Crystal record: GaMoO4F (P4/nmm)

The starting structure is a calculated one from the Open Quantum Materials Database.

How was it computed?
The geometry is from PBEsol (Quantum ESPRESSO, 50 Ry cutoff) under symmetry constraints. Single-point runs followed with the hybrid HSE06 (VASP) and r2SCAN (VASP). Values from the machine-learned potential SevenNet-l3i5+D3(BJ) follow a separate relaxation.

Computing times, on virtual CPUs of a shared Intel Xeon server
Method | k-points | One run
PBEsol (Quantum ESPRESSO) | 4×4×6 | 78 s on 6 CPUs
r2SCAN (VASP) | 4×4×6 | not given
SCAN+rVV10 (VASP) | 4×4×6 | not given
HSE06 (VASP) | 2×2×4 | not given
SevenNet-l3i5+D3(BJ) | n/a | 1 s on 1 CPU
One run is the wall time to compute the 14-atom cell from scratch, at fixed geometry with those k-points, plus any analysis of its bands, orbitals and charges, which differs between methods.

What does the calculation predict?
Property | Method and value
Band gap (eV) | PBEsol gives 2.98, HSE06 gives 4.48, r2SCAN gives 3.41
Formation energy (eV/atom) | PBEsol gives −2.076
Volume per atom (Å³) | PBEsol gives 13.10, SevenNet-l3i5+D3(BJ) gives 13.37
Bulk modulus (GPa) | PBEsol gives 102, SevenNet-l3i5+D3(BJ) gives 94
Harmonic-mean electron mass (m_e) | PBEsol gives 1.405
Harmonic-mean hole mass (m_e) | PBEsol gives 2.34, r2SCAN gives 2.31
Shear modulus (GPa) | PBEsol gives 47, SevenNet-l3i5+D3(BJ) gives 42
Debye temperature from elasticity (K) | PBEsol gives 457, SevenNet-l3i5+D3(BJ) gives 432

In PBEsol the gap is indirect; the valence edge is mainly O p; the conduction edge is mainly Mo d and O p.

What is known of its stability?
At 0 K, PBEsol finds it unstable, with imaginary vibration at the zone centre (down to 74i cm⁻¹).

Where are the atoms?
Tetragonal, P4/nmm (No. 129, origin choice 1), with a = 6.781 Å, c = 3.987 Å
O 8i (0.215, 0, 0.249)
F 2c (0, 1/2, 0.252)
Ga 2c (1/2, 0, 0.258)
Mo 2a (0, 0, 0)

Ga has 2 F at 1.95 to 2.03 and 4 O at 1.93 Å; Mo has 4 O at 1.76 Å.